Relaxed structures: YNi2B2C

Films of YNi2B2C with (100) faces were cut to different thicknesses. Each has the bulk's composition, and bare surfaces. Indices refer to the conventional cell of the ordered crystal (I4/mmm). The in-plane lattice was held at the bulk's, and all atoms relaxed.

The (100) surface of YNi2B2C (I4/mmm), 3.5 Å film, relaxed in PBEsol (VASP):
12
Lattice="10.2987 0 0 0 3.5072 0 0 0 14.7536" pbc="T T F"
C 5.149 1.754 6.403
Ni 2.674 0 6.591
Ni 7.625 0 6.591
B 3.686 1.754 6.555
B 6.613 1.754 6.555
Y 0 1.754 6.795
Y 5.149 0 7.958
B 1.463 0 8.199
B 8.835 0 8.199
Ni 2.475 1.754 8.162
Ni 7.823 1.754 8.162
C 0 0 8.351

The (100) surface of YNi2B2C (I4/mmm), 5.3 Å film, relaxed in PBEsol (VASP):
18
Lattice="10.2987 0 0 0 3.5072 0 0 0 16.5071" pbc="T T F"
C 5.149 1.754 6.397
Ni 2.677 0 6.599
Ni 7.621 0 6.599
Y 0 1.754 6.606
B 3.712 1.754 6.595
B 6.587 1.754 6.595
C 0 0 8.254
B 1.515 0 8.254
Y 5.149 0 8.254
B 8.784 0 8.254
Ni 2.558 1.754 8.254
Ni 7.741 1.754 8.254
Ni 2.677 0 9.908
Ni 7.621 0 9.908
Y 0 1.754 9.901
B 3.712 1.754 9.912
B 6.587 1.754 9.912
C 5.149 1.754 10.11

The (100) surface of YNi2B2C (I4/mmm), 7.0 Å film, relaxed in PBEsol (VASP):
24
Lattice="10.2987 0 0 0 3.5072 0 0 0 18.2607" pbc="T T F"
C 5.149 1.754 6.395
Ni 2.682 0 6.599
Ni 7.617 0 6.599
B 3.702 1.754 6.572
B 6.596 1.754 6.572
Y 0 1.754 6.657
C 0 0 8.235
B 1.51 0 8.244
Y 5.149 0 8.181
B 8.789 0 8.244
Ni 2.578 1.754 8.264
Ni 7.721 1.754 8.264
Ni 2.571 0 9.997
Ni 7.727 0 9.997
B 3.639 1.754 10.017
C 5.149 1.754 10.026
B 6.659 1.754 10.017
Y 0 1.754 10.08
Y 5.149 0 11.603
B 1.447 0 11.689
B 8.852 0 11.689
Ni 2.467 1.754 11.662
Ni 7.831 1.754 11.662
C 0 0 11.866
